Relaxed structures: GeSiO4

In GeSiO4, every Si atom was replaced by Ti, Sn or Hf. Each began in the structure of GeSiO4, and the atoms and the lattice relaxed within its symmetry.

GeTiO4 (C2221), relaxed in HSE06:
{"group": "C222_1", "cell": {"a": 8.008, "b": 8.011, "c": 7.95}, "sites": [["Ge", "4b", 0, 0.2787, 0.75], ["O", "8c", 0.092, 0.1551, 0.903], ["O", "8c", 0.1501, 0.4045, 0.6572], ["Ti", "4a", 0.2217, 0, 0]]}

GeTiO4 (C2221), relaxed in PBEsol:
{"group": "C222_1", "cell": {"a": 7.956, "b": 7.963, "c": 7.864}, "sites": [["Ge", "4b", 0, 0.2871, 0.75], ["O", "8c", 0.0821, 0.1629, 0.9124], ["O", "8c", 0.1577, 0.4149, 0.6661], ["Ti", "4a", 0.2132, 0, 0]]}

GeTiO4 (C2221), relaxed in r2SCAN:
{"group": "C222_1", "cell": {"a": 7.803, "b": 7.814, "c": 7.662}, "sites": [["Ge", "4b", 0, 0.2999, 0.75], ["O", "8c", 0.0673, 0.1738, 0.9237], ["O", "8c", 0.1675, 0.4291, 0.6788], ["Ti", "4a", 0.2007, 0, 0]]}

GeHfO4 (C2221), relaxed in r2SCAN:
{"group": "C222_1", "cell": {"a": 8.452, "b": 8.452, "c": 8.451}, "sites": [["Ge", "4b", 0, 0.2539, 0.75], ["Hf", "4a", 0.2462, 0, 0], ["O", "8c", 0.1143, 0.1356, 0.8723], ["O", "8c", 0.1222, 0.3723, 0.6357]]}

GeTiO4 (C2221), held on the lattice of GeSiO4, relaxed in HSE06:
{"group": "C222_1", "cell": {"a": 7.162, "b": 7.171, "c": 7.079}, "sites": [["Ge", "4a", 0.1623, 0.5, 0.5], ["O", "8c", 0.027, 0.3035, 0.5406], ["O", "8c", 0.203, 0.0248, 0.7972], ["Ti", "4b", 0, 0.1648, 0.75]]}

GeTiO4 (C2221), held on the lattice of GeSiO4, relaxed in PBEsol:
{"group": "C222_1", "cell": {"a": 7.065, "b": 7.07, "c": 7.007}, "sites": [["Ge", "4a", 0.1563, 0.5, 0.5], ["O", "8c", 0.0188, 0.2975, 0.5345], ["O", "8c", 0.2085, 0.0162, 0.791], ["Ti", "4b", 0, 0.159, 0.75]]}

GeTiO4 (C2221), held on the lattice of GeSiO4, relaxed in r2SCAN:
{"group": "C222_1", "cell": {"a": 7.035, "b": 7.043, "c": 6.941}, "sites": [["Ge", "4a", 0.1532, 0.5, 0.5], ["O", "8c", 0.0168, 0.2966, 0.5324], ["O", "8c", 0.2108, 0.0144, 0.7903], ["Ti", "4b", 0, 0.1566, 0.75]]}
